Relaxed structures: MnF2

In MnF2, every Mn atom was replaced by Fe or Ni. Each began in the structure of MnF2, and the atoms and the lattice relaxed within its symmetry.

NiF2 (P42/mnm), relaxed in PBEsol (Quantum ESPRESSO) (doubtful):
{"group": "P4_2/mnm", "cell": {"a": 4.56, "c": 3.066}, "sites": [["F", "4f", 0.1976, 0.8024, 0.5], ["Ni", "2a", 0, 0, 0]]}
